Relaxed structures: MnZnS2

In MnZnS2, one Mn atom in 9 was replaced by Fe, Ag or Sn. All runs used one cell of 36 atoms, in which the atoms and the lattice relaxed.

MnZnS2 (P3m1), spin-polarized, not the ground state, relaxed in PBEsol (GPAW):
{"group": "P3m1", "cell": {"a": 3.848, "c": 6.321}, "sites": [["Mn", "1a", 0, 0, 0.5047], ["S", "1a", 0, 0, 0.8803], ["S", "1b", "1/3", "2/3", 0.367], ["Zn", "1b", "1/3", "2/3", 0]]}

Fe substituting for Mn in MnZnS2 (P3m1), 1 in 9, spin-polarized, not the ground state, relaxed in PBEsol (GPAW):
{"group": "R3m", "cell": {"a": 11.5, "c": 18.921}, "sites": [["Fe", "3a", 0, 0, 0.8347], ["Mn", "3a", 0, 0, 0.1683], ["Mn", "3a", 0, 0, 0.5012], ["Mn", "18c", 0.0016, 0.3347, 0.5014], ["S", "3a", 0, 0, 0.2935], ["S", "3a", 0, 0, 0.6262], ["S", "3a", 0, 0, 0.957], ["S", "9b", 0.2163, 0.1081, 0.7904], ["S", "9b", 0.2219, 0.4438, 0.1227], ["S", "9b", 0.222, 0.111, 0.1221], ["S", "18c", 0.0004, 0.3336, 0.2934], ["Zn", "9b", 0.2207, 0.1104, 0.9993], ["Zn", "9b", 0.2215, 0.1107, 0.6677], ["Zn", "9b", 0.222, 0.444, 0]]}

Ag substituting for Mn in MnZnS2 (P3m1), 1 in 9, spin-polarized, not the ground state, relaxed in PBEsol (GPAW):
{"group": "R3m", "cell": {"a": 11.489, "c": 19.017}, "sites": [["Ag", "3a", 0, 0, 0.8365], ["Mn", "3a", 0, 0, 0.168], ["Mn", "3a", 0, 0, 0.5004], ["Mn", "18c", 0.0036, 0.3345, 0.5012], ["S", "3a", 0, 0, 0.2933], ["S", "3a", 0, 0, 0.6254], ["S", "3a", 0, 0, 0.966], ["S", "9b", 0.2188, 0.4376, 0.4536], ["S", "9b", 0.2212, 0.4424, 0.7913], ["S", "9b", 0.2217, 0.4434, 0.1226], ["S", "18c", 0.0014, 0.3343, 0.6259], ["Zn", "9b", 0.2208, 0.1104, 0.0017], ["Zn", "9b", 0.2217, 0.4433, 0.9995], ["Zn", "9b", 0.2217, 0.4434, 0.3324]]}

Sn substituting for Mn in MnZnS2 (P3m1), 1 in 9, spin-polarized, not the ground state, relaxed in PBEsol (GPAW):
{"group": "R3m", "cell": {"a": 11.576, "c": 19.217}, "sites": [["Mn", "3a", 0, 0, 0.1658], ["Mn", "3a", 0, 0, 0.5001], ["Mn", "18c", 0.0008, 0.3303, 0.5021], ["S", "3a", 0, 0, 0.2916], ["S", "3a", 0, 0, 0.625], ["S", "3a", 0, 0, 0.9821], ["S", "9b", 0.2117, 0.4234, 0.448], ["S", "9b", 0.2194, 0.4388, 0.7936], ["S", "9b", 0.2222, 0.1111, 0.4542], ["S", "18c", 0.003, 0.336, 0.6258], ["Sn", "3a", 0, 0, 0.8371], ["Zn", "9b", 0.2198, 0.4397, 0.6728], ["Zn", "9b", 0.2207, 0.4414, 0.3276], ["Zn", "9b", 0.2216, 0.1108, 0.3326]]}
